Relaxed structures: SrLa2P2Cl2

Biaxial strain was applied to SrLa2P2Cl2 in the (001) plane. Positive strain is tensile. Indices refer to the conventional cell of the ordered crystal (Cc). The atoms and the rest of the lattice relaxed, so that the only stress is the imposed one.

SrLa2P2Cl2 (Cc), -1% biaxial strain in the (001) plane, relaxed in PBEsol (VASP):
{"group": "Cc", "cell": {"a": 9.016, "b": 12.496, "c": 7.502, "beta": 123.16}, "sites": [["Cl", "4a", 0.171, 0.4266, 0.748], ["Cl", "4a", 0.2812, 0.2527, 0.1246], ["La", "4a", 0.0925, 0.1802, 0.6175], ["La", "4a", 0.3997, 0.056, 0.3698], ["P", "4a", 0.1143, 0.007, 0.8997], ["P", "4a", 0.4523, 0.1743, 0.7453], ["Sr", "4a", 0.3641, 0.3815, 0.4952]]}

SrLa2P2Cl2 (Cc), -0.5% biaxial strain in the (001) plane, relaxed in PBEsol (VASP):
{"group": "Cc", "cell": {"a": 9.061, "b": 12.559, "c": 7.473, "beta": 123.16}, "sites": [["Cl", "4a", 0.2148, 0.2525, 0.8747], ["Cl", "4a", 0.3317, 0.4275, 0.2529], ["La", "4a", 0.1025, 0.0562, 0.6314], ["La", "4a", 0.4046, 0.1805, 0.3797], ["P", "4a", 0.0477, 0.1754, 0.2556], ["P", "4a", 0.3862, 0.0069, 0.0997], ["Sr", "4a", 0.1374, 0.3821, 0.506]]}

SrLa2P2Cl2 (Cc), +0.5% biaxial strain in the (001) plane, relaxed in PBEsol (VASP):
{"group": "Cc", "cell": {"a": 9.152, "b": 12.685, "c": 7.425, "beta": 123.29}, "sites": [["Cl", "4a", 0.2075, 0.2519, 0.8736], ["Cl", "4a", 0.3369, 0.4294, 0.254], ["La", "4a", 0.1065, 0.0569, 0.6329], ["La", "4a", 0.3995, 0.1806, 0.3751], ["P", "4a", 0.0476, 0.1775, 0.2572], ["P", "4a", 0.3871, 0.0067, 0.0987], ["Sr", "4a", 0.1399, 0.3832, 0.5085]]}

SrLa2P2Cl2 (Cc), +1% biaxial strain in the (001) plane, relaxed in PBEsol (VASP) (doubtful):
{"group": "Cc", "cell": {"a": 9.198, "b": 12.749, "c": 7.405, "beta": 123.39}, "sites": [["Cl", "4a", 0.2042, 0.2517, 0.8732], ["Cl", "4a", 0.3396, 0.4303, 0.2543], ["La", "4a", 0.1082, 0.0573, 0.6334], ["La", "4a", 0.397, 0.1807, 0.373], ["P", "4a", 0.0475, 0.1786, 0.2579], ["P", "4a", 0.3875, 0.0066, 0.0983], ["Sr", "4a", 0.141, 0.3837, 0.5098]]}

SrLa2P2Cl2 (Cc), +1% biaxial strain in the (001) plane, other dimensions held, relaxed in PBEsol (VASP):
{"group": "Cc", "cell": {"a": 9.198, "b": 12.749, "c": 7.471, "beta": 123.48}, "sites": [["Cl", "4a", 0.1607, 0.4299, 0.7465], ["Cl", "4a", 0.2964, 0.2514, 0.1288], ["La", "4a", 0.101, 0.1802, 0.6237], ["La", "4a", 0.3924, 0.0568, 0.3676], ["P", "4a", 0.1126, 0.0068, 0.9008], ["P", "4a", 0.4522, 0.1781, 0.7423], ["Sr", "4a", 0.3597, 0.3832, 0.4902]]}
